Cubic Zr2FeRh from first principles

Zr2FeRh was built from Zr2MnRh (P4/mmm) by rearranging the Mn and Rh atoms into a pattern of space group Cmmm, then replacing Mn by Fe, then relaxing it anew from a structure of space group Fm-3m.

VASP relaxed the cell in r2SCAN, with PBE PAW potentials (Fe, Zr_sv, Rh_pv), a 450 eV cutoff, Gaussian smearing of 0.1 eV. A copy was also relaxed with PBEsol (VASP) and the machine-learned potential MACE-MPA-0.

Computing times, on virtual CPUs of a shared AMD EPYC server
Method | k-points | One run
r2SCAN (VASP) | 11×11×11 | not given
r2SCAN (GPAW) | 11×11×11 | 9.9 min on 2 CPUs
PBEsol (VASP) | 11×11×11 | not given
mBEEF (VASP) | 11×11×11 | not given
MACE-MPA-0 | n/a | under 1 s on 1 CPU
PBEsol+DMFT (w2dynamics) | 8×8×8 | not given
One run is the wall time to compute the 4-atom cell from scratch, at fixed geometry with those k-points, plus any analysis of its bands, orbitals and charges, which differs between methods. DMFT's k-points and times are for primitive cells, which can have fewer atoms, and one run covers its bands and all the iterations of its loop.

r2SCAN tends to overstate a metal's moments. The Fermi velocity is from interpolated bands, which at times puts it 10 to 20% too low. The density of states is a broadened average over interpolated bands, and can be 20% or more from the value at the Fermi level itself. Bulk Zr2FeRh (Fm-3m) was computed with parallel spins. At its relaxed geometry under PBEsol, the lower of two antiparallel starts ends within 15 meV per magnetic atom, so the true order is left open. That test may not hold for r2SCAN, which finds much larger moments.

Property | r2SCAN | PBEsol | MACE-MPA-0
Formation energy (eV/atom) | −0.461 | −0.482 | −0.449
Spin moment per atom (μB) | 0.27 | 0.21 | n/a
Volume per atom (Å³) | 17.17 | 16.42 | 17.31
Bulk modulus (GPa) | n/a | n/a | 146
Density of states at E_F (states/eV per atom) | 0.48 | 0.74 | n/a
Mean Fermi velocity (10⁵ m/s) | 4.8 | 3.9 | n/a

It has no band gap in r2SCAN, and the states at the Fermi level are mainly Zr d and Fe d. Dynamical mean-field theory (PBEsol+DMFT in w2dynamics; U = 6.6 eV and J = 0.82 eV on Fe d; U = 4.5 eV and J = 0.67 eV on Rh d) describes the paramagnet at 600 K. Such results depend on U and J. The paramagnet is a Fermi liquid. It has a mass enhancement of 1.5 and unscreened d moments of up to 0.7 μB.

At 0 K, MACE-MPA-0 finds no imaginary vibration in a supercell of 32 atoms. In r2SCAN another structure, of space group P4/mmm, lies 28 meV/atom lower.

The crystal is cubic (Fm-3m). Its primitive cell in POSCAR format:
Zr2FeRh
1.0
0 3.2501 3.2501
3.2501 0 3.2501
3.2501 3.2501 0
Fe Zr Rh
1 2 1
Direct
0 0 0
0.25 0.25 0.25
0.75 0.75 0.75
0.5 0.5 0.5